Relaxed structures: HfTa2SnSe8

Sheets with different numbers of layers were taken from layered HfTa2SnSe8, stacked as in the bulk. Each sheet stands free in vacuum, and its atoms and in-plane lattice relaxed.

HfTa2SnSe8 (P2/m), relaxed in rVV10:
{"group": "P2/m", "cell": {"a": 9.023, "b": 3.713, "c": 9.238, "beta": 95.87}, "sites": [["Hf", "1a", 0, 0, 0], ["Se", "2m", 0.1897, 0, 0.5593], ["Se", "2m", 0.294, 0, 0.9654], ["Se", "2n", 0.0475, 0.5, 0.2099], ["Se", "2n", 0.4736, 0.5, 0.2591], ["Sn", "1g", 0.5, 0, 0.5], ["Ta", "2n", 0.2517, 0.5, 0.7582]]}

A sheet of HfTa2SnSe8 (P2/m), 1 layer, relaxed in r2SCAN+D3(BJ):
12
Lattice="3.6561 0 0 0 13.2375 0 0 0 16.27" pbc="T T F"
Se 0 2.127 6.516
Se 1.828 5.244 6.527
Se 1.828 12.091 6.606
Se 0 9.009 6.676
Ta 1.828 3.257 8.017
Hf 0 0 8.135
Sn 0 6.619 8.135
Ta 1.828 9.981 8.253
Se 0 4.229 9.594
Se 1.828 1.147 9.664
Se 1.828 7.994 9.743
Se 0 11.11 9.754

A sheet of HfTa2SnSe8 (P2/m), 1 layer, relaxed in rVV10:
12
Lattice="3.7081 0 0 0 13.5451 0 0 0 16.27" pbc="T T F"
Se 1.854 5.305 6.434
Se 0 2.145 6.472
Se 1.854 12.372 6.603
Se 0 9.28 6.684
Ta 1.854 3.347 7.958
Hf 0 0 8.135
Sn 0 6.773 8.135
Ta 1.854 10.198 8.312
Se 0 4.265 9.586
Se 1.854 1.173 9.667
Se 1.854 8.24 9.836
Se 0 11.4 9.798

A sheet of HfTa2SnSe8 (P2/m), 1 layer, relaxed in r2SCAN+rVV10:
12
Lattice="3.6514 0 0 0 13.2206 0 0 0 16.27" pbc="T T F"
Se 0 2.124 6.516
Se 1.826 5.238 6.528
Se 1.826 12.076 6.604
Se 0 8.996 6.675
Ta 1.826 3.25 8.019
Hf 0 0 8.135
Sn 0 6.61 8.135
Ta 1.826 9.971 8.251
Se 0 4.225 9.595
Se 1.826 1.145 9.666
Se 1.826 7.983 9.742
Se 0 11.096 9.754

A sheet of HfTa2SnSe8 (P2/m), 2 layers, relaxed in r2SCAN+D3(BJ):
24
Lattice="3.6515 0 0 0 13.2258 0 0 0 22.3811" pbc="T T F"
Se 0 2.13 6.529
Se 1.826 5.21 6.501
Se 0 9.009 6.617
Se 1.826 12.103 6.59
Ta 1.826 3.246 8.045
Hf 0 0.002 8.138
Sn 0 6.613 8.061
Ta 1.826 9.974 8.206
Se 0 4.257 9.59
Se 1.826 1.143 9.681
Se 1.826 7.975 9.678
Se 0 11.079 9.719
Se 1.826 5.606 12.7
Se 0 8.895 12.662
Se 1.826 12 12.704
Se 0 2.492 12.791
Hf 0 6.747 14.243
Ta 1.826 10.001 14.175
Sn 0 0.136 14.32
Ta 1.826 3.503 14.336
Se 1.826 7.872 15.791
Se 0 10.966 15.764
Se 1.826 1.539 15.88
Se 0 4.62 15.852

A sheet of HfTa2SnSe8 (P2/m), 2 layers, relaxed in rVV10:
24
Lattice="3.711 0 0 0 13.5444 0 0 0 22.3811" pbc="T T F"
Se 1.856 5.243 6.421
Se 0 2.151 6.526
Se 0 9.291 6.594
Se 1.856 12.413 6.603
Ta 1.856 3.335 8.038
Sn 0 6.768 8.028
Hf 0 0.005 8.164
Ta 1.856 10.196 8.236
Se 0 4.322 9.615
Se 1.856 1.165 9.721
Se 1.856 8.215 9.734
Se 0 11.351 9.751
Se 0 9.105 12.63
Se 1.856 12.241 12.647
Se 1.856 5.746 12.66
Se 0 2.59 12.766
Ta 1.856 10.26 14.145
Hf 0 6.907 14.217
Ta 1.856 3.577 14.343
Sn 0 0.144 14.353
Se 1.856 8.043 15.778
Se 0 11.165 15.787
Se 0 4.76 15.855
Se 1.856 1.669 15.96

A sheet of HfTa2SnSe8 (P2/m), 2 layers, relaxed in r2SCAN+rVV10:
24
Lattice="3.6497 0 0 0 13.2201 0 0 0 22.3811" pbc="T T F"
Se 0 2.128 6.527
Se 1.825 5.206 6.497
Se 0 9.007 6.615
Se 1.825 12.098 6.588
Ta 1.825 3.242 8.045
Hf 0 0.002 8.136
Sn 0 6.61 8.055
Ta 1.825 9.971 8.204
Se 0 4.256 9.589
Se 1.825 1.143 9.681
Se 1.825 7.97 9.675
Se 0 11.075 9.72
Se 1.825 5.604 12.7
Se 0 8.891 12.661
Se 1.825 11.996 12.706
Se 0 2.49 12.792
Hf 0 6.745 14.245
Ta 1.825 9.995 14.177
Sn 0 0.136 14.326
Ta 1.825 3.504 14.336
Se 1.825 7.868 15.793
Se 0 10.959 15.767
Se 1.825 1.54 15.884
Se 0 4.618 15.854
